Computed properties of RbAgY2F8 (P21/m)

RbAgY2F8 was built from KYF4 (R-3m; itself made from SrF2 by substitution) by replacing K by Rb, then making a 2 + 2 superlattice of Rb and Ag (10-10) planes (on the ordered crystal's own axes).

PBEsol: plane-wave DFT (VASP), gave the structure
HSE06@PBE: hybrid DFT (GPAW), at the PBEsol geometry
SevenNet-l3i5+D3(BJ): machine-learned potential, relaxed for itself

Computing times, on virtual CPUs of a shared server
Method | k-points | One run
PBEsol (VASP) | 6×3×2 | not given
HSE06@PBE (GPAW) | 3×2×1 | 3 min on 6 CPUs
SevenNet-l3i5+D3(BJ) | n/a | 1.5 s on 1 CPU
One run is the wall time to compute the 24-atom cell from scratch, at fixed geometry with those k-points, plus any analysis of its bands, orbitals and charges, which differs between methods.

data_RbAgY2F8
_symmetry_space_group_name_H-M 'P21/m'
_symmetry_Int_Tables_number 11
_cell_length_a 8.218
_cell_length_b 3.951
_cell_length_c 11.484
_cell_angle_alpha 90
_cell_angle_beta 93.98
_cell_angle_gamma 90
loop_
_atom_site_label
_atom_site_fract_x
_atom_site_fract_y
_atom_site_fract_z
F1 0.1709 0.25 0.4752
F2 0.3387 0.75 0.02
F3 0.0986 0.25 0.7931
F4 0.564 0.25 0.2506
F5 0.3301 0.75 0.2729
F6 0.1574 0.25 0.2326
F7 0.5876 0.25 0.5152
F8 0.0844 0.25 0.0244
Ag1 0.6174 0.75 0.1154
Rb1 0.866 0.25 0.3652
Y1 0.3753 0.25 0.3728
Y2 0.1261 0.75 0.1229

Property | Method and value
Band gap (eV) | PBEsol gives 2.74, HSE06@PBE gives 4.89
Formation energy (eV/atom) | PBEsol gives −3.363, SevenNet-l3i5+D3(BJ) gives −3.427
Volume per atom (Å³) | PBEsol gives 15.50, SevenNet-l3i5+D3(BJ) gives 16.12
Bulk modulus (GPa) | SevenNet-l3i5+D3(BJ) gives 60
Harmonic-mean electron mass (m_e) | PBEsol gives 0.870

In PBEsol the gap is indirect; the valence edge is mainly Ag d.

At 0 K, SevenNet-l3i5+D3(BJ) finds no imaginary vibration in a supercell of 48 atoms.